Computed properties of CdSnAsBi (R3m)

CdSnAsBi was modelled from CdSnSbBi (R3m; itself made from GaSb by substitution) by replacing Sb by As.

The geometry is from PBE (GPAW, 550 eV cutoff) under symmetry constraints. Values from the machine-learned potential PET-OMAD-S follow a separate relaxation.

Computing times, on virtual CPUs of a shared server
Method | k-points | One run
PBE (GPAW) | 9×9×9 | 2.8 min on 8 CPUs
PET-OMAD-S | n/a | under 1 s on 1 CPU
One run is the wall time to compute the 4-atom cell from scratch, at fixed geometry with those k-points, plus any analysis of its bands, orbitals and charges, which differs between methods.

The density of states is a broadened average over interpolated bands, and can be 20% or more from the value at the Fermi level itself. The orbitals' densities at the program's own Fermi level add up to more than the PBE density of states. Two such values in three are over 10% too low, and some by half.

data_CdSnAsBi
_symmetry_space_group_name_H-M 'R3m'
_symmetry_Int_Tables_number 160
_cell_length_a 4.578
_cell_length_b 4.578
_cell_length_c 22.467
_cell_angle_alpha 90
_cell_angle_beta 90
_cell_angle_gamma 120
loop_
_atom_site_label
_atom_site_fract_x
_atom_site_fract_y
_atom_site_fract_z
Cd1 0 0 0.5193
Sn1 0 0 0.9847
As1 0 0 0.8676
Bi1 0 0 0.3783

At 0 K, PET-OMAD-S finds no imaginary vibration in a supercell of 32 atoms.

Property | PBE | PET-OMAD-S
Formation energy (eV/atom) | −0.042 | 0.012
Volume per atom (Å³) | 33.98 | 32.22
Bulk modulus (GPa) | n/a | 38
Density of states at E_F (states/eV per atom) | 0.08 | n/a

It has no band gap in PBE, and the states at the Fermi level are mainly As p and Bi p.